Relaxed structures: ZrNbSn

Biaxial strain was applied to ZrNbSn in the (110) plane. Positive strain is tensile. Indices refer to the conventional cell of the ordered crystal (I4/mmm). The atoms and the rest of the lattice relaxed, so that the only stress is the imposed one.

ZrNbSn (I4/mmm), relaxed in LDA (VASP):
{"group": "I4/mmm", "cell": {"a": 3.989, "c": 15.359}, "sites": [["Nb", "4c", 0, 0.5, 0], ["Sn", "4e", 0, 0, 0.3627], ["Zr", "4e", 0, 0, 0.1732]]}

ZrNbSn (I4/mmm), relaxed in MS0 (VASP):
{"group": "I4/mmm", "cell": {"a": 4.02, "c": 15.508}, "sites": [["Nb", "4c", 0, 0.5, 0], ["Sn", "4e", 0, 0, 0.3637], ["Zr", "4e", 0, 0, 0.1741]]}

ZrNbSn (I4/mmm), +1% biaxial strain in the (110) plane, relaxed in r2SCAN (our DFT code):
{"group": "Fmmm", "cell": {"a": 5.699, "b": 5.778, "c": 15.728}, "sites": [["Nb", "8e", 0.25, 0.25, 0], ["Sn", "8i", 0, 0, 0.3639], ["Zr", "8i", 0, 0, 0.1739]]}

ZrNbSn (I4/mmm), +1% biaxial strain in the (110) plane, relaxed in PBEsol (our DFT code):
{"group": "Fmmm", "cell": {"a": 5.642, "b": 5.72, "c": 15.586}, "sites": [["Nb", "8e", 0.25, 0.25, 0], ["Sn", "8i", 0, 0, 0.1362], ["Zr", "8i", 0, 0, 0.3258]]}

ZrNbSn (I4/mmm), +1% biaxial strain in the (110) plane, relaxed in LDA (VASP):
{"group": "Fmmm", "cell": {"a": 5.619, "b": 5.698, "c": 15.514}, "sites": [["Nb", "8e", 0.25, 0.25, 0], ["Sn", "8i", 0, 0, 0.3632], ["Zr", "8i", 0, 0, 0.1739]]}

ZrNbSn (I4/mmm), +1% biaxial strain in the (110) plane, relaxed in MS0 (VASP):
{"group": "Fmmm", "cell": {"a": 5.665, "b": 5.743, "c": 15.664}, "sites": [["Nb", "8e", 0.25, 0.25, 0], ["Sn", "8i", 0, 0, 0.3642], ["Zr", "8i", 0, 0, 0.1746]]}

ZrNbSn (I4/mmm), +1% biaxial strain in the (110) plane, relaxed in r2SCAN+D3(BJ)-ATM (our DFT code):
{"group": "Fmmm", "cell": {"a": 5.677, "b": 5.756, "c": 15.683}, "sites": [["Nb", "8e", 0.25, 0.25, 0], ["Sn", "8i", 0, 0, 0.3638], ["Zr", "8i", 0, 0, 0.1741]]}

ZrNbSn (I4/mmm), +1% biaxial strain in the (110) plane, relaxed in HSE06 (our DFT code):
{"group": "Fmmm", "cell": {"a": 5.68, "b": 5.758, "c": 15.66}, "sites": [["Nb", "8e", 0.25, 0.25, 0], ["Sn", "8i", 0, 0, 0.3642], ["Zr", "8i", 0, 0, 0.174]]}

ZrNbSn (I4/mmm), +2% biaxial strain in the (110) plane, relaxed in r2SCAN (our DFT code):
{"group": "Fmmm", "cell": {"a": 5.678, "b": 5.835, "c": 15.884}, "sites": [["Nb", "8e", 0.25, 0.25, 0], ["Sn", "8i", 0, 0, 0.3644], ["Zr", "8i", 0, 0, 0.1745]]}

ZrNbSn (I4/mmm), +2% biaxial strain in the (110) plane, relaxed in PBEsol (our DFT code):
{"group": "Fmmm", "cell": {"a": 5.62, "b": 5.777, "c": 15.74}, "sites": [["Nb", "8e", 0.25, 0.25, 0], ["Sn", "8i", 0, 0, 0.3643], ["Zr", "8i", 0, 0, 0.1748]]}

ZrNbSn (I4/mmm), +2% biaxial strain in the (110) plane, relaxed in LDA (VASP):
{"group": "Fmmm", "cell": {"a": 5.597, "b": 5.755, "c": 15.668}, "sites": [["Nb", "8e", 0.25, 0.25, 0], ["Sn", "8i", 0, 0, 0.3638], ["Zr", "8i", 0, 0, 0.1746]]}

ZrNbSn (I4/mmm), +2% biaxial strain in the (110) plane, relaxed in MS0 (VASP):
{"group": "Fmmm", "cell": {"a": 5.645, "b": 5.799, "c": 15.819}, "sites": [["Nb", "8e", 0.25, 0.25, 0], ["Sn", "8i", 0, 0, 0.3648], ["Zr", "8i", 0, 0, 0.1752]]}

ZrNbSn (I4/mmm), +2% biaxial strain in the (110) plane, relaxed in r2SCAN+D3(BJ)-ATM (our DFT code):
{"group": "Fmmm", "cell": {"a": 5.656, "b": 5.813, "c": 15.839}, "sites": [["Nb", "8e", 0.25, 0.25, 0], ["Sn", "8i", 0, 0, 0.3643], ["Zr", "8i", 0, 0, 0.1747]]}

ZrNbSn (I4/mmm), +2% biaxial strain in the (110) plane, relaxed in HSE06 (our DFT code):
{"group": "Fmmm", "cell": {"a": 5.66, "b": 5.815, "c": 15.815}, "sites": [["Nb", "8e", 0.25, 0.25, 0], ["Sn", "8i", 0, 0, 0.3647], ["Zr", "8i", 0, 0, 0.1745]]}

ZrNbSn (I4/mmm), +3% biaxial strain in the (110) plane, relaxed in r2SCAN (our DFT code):
{"group": "Fmmm", "cell": {"a": 5.657, "b": 5.892, "c": 16.04}, "sites": [["Nb", "8e", 0.25, 0.25, 0], ["Sn", "8i", 0, 0, 0.135], ["Zr", "8i", 0, 0, 0.3249]]}

ZrNbSn (I4/mmm), +3% biaxial strain in the (110) plane, relaxed in PBEsol (our DFT code):
{"group": "Fmmm", "cell": {"a": 5.599, "b": 5.833, "c": 15.894}, "sites": [["Nb", "8e", 0.25, 0.25, 0], ["Sn", "8i", 0, 0, 0.3649], ["Zr", "8i", 0, 0, 0.1756]]}

ZrNbSn (I4/mmm), +3% biaxial strain in the (110) plane, relaxed in LDA (VASP):
{"group": "Fmmm", "cell": {"a": 5.574, "b": 5.811, "c": 15.821}, "sites": [["Nb", "8e", 0.25, 0.25, 0], ["Sn", "8i", 0, 0, 0.1356], ["Zr", "8i", 0, 0, 0.3246]]}

ZrNbSn (I4/mmm), +3% biaxial strain in the (110) plane, relaxed in MS0 (VASP):
{"group": "Fmmm", "cell": {"a": 5.626, "b": 5.856, "c": 15.974}, "sites": [["Nb", "8e", 0.25, 0.25, 0], ["Sn", "8i", 0, 0, 0.3652], ["Zr", "8i", 0, 0, 0.1758]]}

ZrNbSn (I4/mmm), +3% biaxial strain in the (110) plane, relaxed in r2SCAN+D3(BJ)-ATM (our DFT code):
{"group": "Fmmm", "cell": {"a": 5.635, "b": 5.87, "c": 15.994}, "sites": [["Nb", "8e", 0.25, 0.25, 0], ["Sn", "8i", 0, 0, 0.3649], ["Zr", "8i", 0, 0, 0.1754]]}

ZrNbSn (I4/mmm), +3% biaxial strain in the (110) plane, relaxed in HSE06 (our DFT code):
{"group": "Fmmm", "cell": {"a": 5.639, "b": 5.872, "c": 15.97}, "sites": [["Nb", "8e", 0.25, 0.25, 0], ["Sn", "8i", 0, 0, 0.3653], ["Zr", "8i", 0, 0, 0.1752]]}

ZrNbSn (I4/mmm), +3% biaxial strain in the (110) plane, other dimensions held, relaxed in r2SCAN (our DFT code):
{"group": "Fmmm", "cell": {"a": 5.72, "b": 5.892, "c": 16.04}, "sites": [["Nb", "8e", 0.25, 0.25, 0], ["Sn", "8i", 0, 0, 0.1352], ["Zr", "8i", 0, 0, 0.3261]]}

ZrNbSn (I4/mmm), +3% biaxial strain in the (110) plane, other dimensions held, relaxed in PBEsol (our DFT code):
{"group": "Fmmm", "cell": {"a": 5.664, "b": 5.833, "c": 15.894}, "sites": [["Nb", "8e", 0.25, 0.25, 0], ["Sn", "8i", 0, 0, 0.3647], ["Zr", "8i", 0, 0, 0.1744]]}

ZrNbSn (I4/mmm), +3% biaxial strain in the (110) plane, other dimensions held, relaxed in LDA (VASP):
{"group": "Fmmm", "cell": {"a": 5.642, "b": 5.811, "c": 15.821}, "sites": [["Nb", "8e", 0.25, 0.25, 0], ["Sn", "8i", 0, 0, 0.3641], ["Zr", "8i", 0, 0, 0.1741]]}

ZrNbSn (I4/mmm), +3% biaxial strain in the (110) plane, other dimensions held, relaxed in MS0 (VASP):
{"group": "Fmmm", "cell": {"a": 5.686, "b": 5.856, "c": 15.974}, "sites": [["Nb", "8e", 0.25, 0.25, 0], ["Sn", "8i", 0, 0, 0.1349], ["Zr", "8i", 0, 0, 0.3252]]}

ZrNbSn (I4/mmm), +3% biaxial strain in the (110) plane, other dimensions held, relaxed in r2SCAN+D3(BJ)-ATM (our DFT code):
{"group": "Fmmm", "cell": {"a": 5.699, "b": 5.87, "c": 15.994}, "sites": [["Nb", "8e", 0.25, 0.25, 0], ["Sn", "8i", 0, 0, 0.3647], ["Zr", "8i", 0, 0, 0.1742]]}

ZrNbSn (I4/mmm), +3% biaxial strain in the (110) plane, other dimensions held, relaxed in HSE06 (our DFT code):
{"group": "Fmmm", "cell": {"a": 5.701, "b": 5.872, "c": 15.97}, "sites": [["Nb", "8e", 0.25, 0.25, 0], ["Sn", "8i", 0, 0, 0.3652], ["Zr", "8i", 0, 0, 0.1742]]}
